Relaxed structures: ZrTiO4

In ZrTiO4, every Ti atom was replaced by Si, Ge or Hf. Each began in the structure of ZrTiO4, and the atoms and the lattice relaxed within its symmetry.

ZrTiO4 (I-4m2), relaxed in LDA (GPAW):
{"group": "I-4m2", "cell": {"a": 3.846, "c": 10.044}, "sites": [["O", "4e", 0, 0, 0.1945], ["O", "4f", 0, 0.5, 0.5364], ["Ti", "2a", 0, 0, 0], ["Zr", "2d", 0, 0.5, 0.75]]}

ZrTiO4 (I-4m2), relaxed in r2SCAN+rVV10 (VASP):
{"group": "I-4m2", "cell": {"a": 3.896, "c": 10.151}, "sites": [["O", "4e", 0, 0, 0.1939], ["O", "4f", 0, 0.5, 0.5356], ["Ti", "2a", 0, 0, 0], ["Zr", "2d", 0, 0.5, 0.75]]}

ZrSiO4 (I-4m2), relaxed in PBEsol (VASP):
{"group": "I-4m2", "cell": {"a": 3.718, "c": 9.904}, "sites": [["O", "4e", 0, 0, 0.176], ["O", "4f", 0, 0.5, 0.5292], ["Si", "2a", 0, 0, 0], ["Zr", "2d", 0, 0.5, 0.75]]}

ZrSiO4 (I-4m2), relaxed in LDA (GPAW):
{"group": "I-4m2", "cell": {"a": 3.678, "c": 9.829}, "sites": [["O", "4e", 0, 0, 0.1772], ["O", "4f", 0, 0.5, 0.5294], ["Si", "2a", 0, 0, 0], ["Zr", "2d", 0, 0.5, 0.75]]}

ZrSiO4 (I-4m2), relaxed in r2SCAN+rVV10 (VASP):
{"group": "I-4m2", "cell": {"a": 3.716, "c": 9.862}, "sites": [["O", "4e", 0, 0, 0.1757], ["O", "4f", 0, 0.5, 0.5276], ["Si", "2a", 0, 0, 0], ["Zr", "2d", 0, 0.5, 0.75]]}

ZrGeO4 (I-4m2), relaxed in LDA (GPAW):
{"group": "I-4m2", "cell": {"a": 3.774, "c": 10.171}, "sites": [["Ge", "2a", 0, 0, 0], ["O", "4e", 0, 0, 0.1851], ["O", "4f", 0, 0.5, 0.538], ["Zr", "2d", 0, 0.5, 0.75]]}

ZrGeO4 (I-4m2), relaxed in r2SCAN+rVV10 (VASP):
{"group": "I-4m2", "cell": {"a": 3.82, "c": 10.208}, "sites": [["Ge", "2a", 0, 0, 0], ["O", "4e", 0, 0, 0.1846], ["O", "4f", 0, 0.5, 0.5359], ["Zr", "2d", 0, 0.5, 0.75]]}

ZrGeO4 (I-4m2), relaxed in PBE (CP2K):
{"group": "I-4m2", "cell": {"a": 3.872, "c": 10.401}, "sites": [["Ge", "2a", 0, 0, 0], ["O", "4e", 0, 0, 0.1849], ["O", "4f", 0, 0.5, 0.5398], ["Zr", "2d", 0, 0.5, 0.75]]}

ZrHfO4 (I-4m2), relaxed in PBEsol (VASP):
{"group": "I-4m2", "cell": {"a": 3.986, "c": 10.565}, "sites": [["Hf", "2a", 0, 0, 0], ["O", "4e", 0, 0, 0.1999], ["O", "4f", 0, 0.5, 0.5464], ["Zr", "2d", 0, 0.5, 0.75]]}

ZrHfO4 (I-4m2), relaxed in LDA (GPAW):
{"group": "I-4m2", "cell": {"a": 3.953, "c": 10.484}, "sites": [["Hf", "2a", 0, 0, 0], ["O", "4e", 0, 0, 0.201], ["O", "4f", 0, 0.5, 0.5474], ["Zr", "2d", 0, 0.5, 0.75]]}

ZrHfO4 (I-4m2), relaxed in r2SCAN+rVV10 (VASP):
{"group": "I-4m2", "cell": {"a": 3.992, "c": 10.561}, "sites": [["Hf", "2a", 0, 0, 0], ["O", "4e", 0, 0, 0.2], ["O", "4f", 0, 0.5, 0.5456], ["Zr", "2d", 0, 0.5, 0.75]]}

ZrHfO4 (I-4m2), held on the lattice of ZrTiO4, relaxed in PBEsol (VASP):
{"group": "I-4m2", "cell": {"a": 3.887, "c": 10.145}, "sites": [["Hf", "2a", 0, 0, 0], ["O", "4e", 0, 0, 0.2037], ["O", "4f", 0, 0.5, 0.5428], ["Zr", "2d", 0, 0.5, 0.75]]}

ZrHfO4 (I-4m2), held on the lattice of ZrTiO4, relaxed in LDA (GPAW):
{"group": "I-4m2", "cell": {"a": 3.846, "c": 10.044}, "sites": [["Hf", "2a", 0, 0, 0], ["O", "4e", 0, 0, 0.205], ["O", "4f", 0, 0.5, 0.5439], ["Zr", "2d", 0, 0.5, 0.75]]}

ZrHfO4 (I-4m2), held on the lattice of ZrTiO4, relaxed in r2SCAN+rVV10 (VASP):
{"group": "I-4m2", "cell": {"a": 3.896, "c": 10.15}, "sites": [["Hf", "2a", 0, 0, 0], ["O", "4e", 0, 0, 0.2037], ["O", "4f", 0, 0.5, 0.5421], ["Zr", "2d", 0, 0.5, 0.75]]}
